Crystal record: LiAlNF (P3m1)

LiAlNF was derived from CuInNF (P3m1; itself made from ZnO by substitution) by replacing In by Al, then replacing Al by Bi, then replacing Cu by Li, then replacing Bi by Al.

rev-vdW-DF2: plane-wave DFT (Quantum ESPRESSO), gave the structure
G0W0@PBE: many-body GW (VASP), at the rev-vdW-DF2 geometry
r2SCAN+rVV10: meta-GGA DFT (VASP), relaxed for itself
HSE06: hybrid DFT (VASP), at the rev-vdW-DF2 geometry

Computing times, on virtual CPUs of a shared server
Method | k-points | One run
rev-vdW-DF2 (Quantum ESPRESSO) | 11×11×5 | 2.8 min on 2 CPUs
r2SCAN+rVV10 (VASP) | 11×11×5 | not given
HSE06 (VASP) | 6×6×3 | not given
G0W0@PBE (VASP) | 5×5×2 | not given
One run is the wall time to compute the 4-atom cell from scratch, at fixed geometry with those k-points, plus any analysis of its bands, orbitals and charges, which differs between methods.

The cell's proportions changed by 23% as it relaxed. The G0W0@PBE k-mesh misses a band edge, which was reached by a step of 0.09 eV along the rev-vdW-DF2 bands.

The crystal is trigonal (P3m1). Its primitive cell in POSCAR format:
LiAlNF
1.0
3.1412 0 0
-1.5706 2.7204 0
0 0 5.0021
N F Li Al
1 1 1 1
Direct
0 0 0.9094
0.6667 0.3333 0.3667
0 0 0.5026
0.6667 0.3333 0.982

Li has 3 F at 1.94 and 1 N at 2.03 Å; Al has 1 F at 1.92 and 3 N at 1.85 Å.

Band gap (eV): rev-vdW-DF2 gives 3.80, G0W0@PBE gives 6.04, r2SCAN+rVV10 gives 4.59, HSE06 gives 5.28
Formation energy (eV/atom): rev-vdW-DF2 gives −2.184, r2SCAN+rVV10 gives −2.327
Volume per atom (Å³): rev-vdW-DF2 gives 10.69, r2SCAN+rVV10 gives 10.33
Harmonic-mean electron mass (m_e): rev-vdW-DF2 gives 0.430, r2SCAN+rVV10 gives 0.446
Harmonic-mean hole mass (m_e): rev-vdW-DF2 gives 2.09, r2SCAN+rVV10 gives 2.06

In rev-vdW-DF2 the gap is indirect; the valence edge is mainly N p.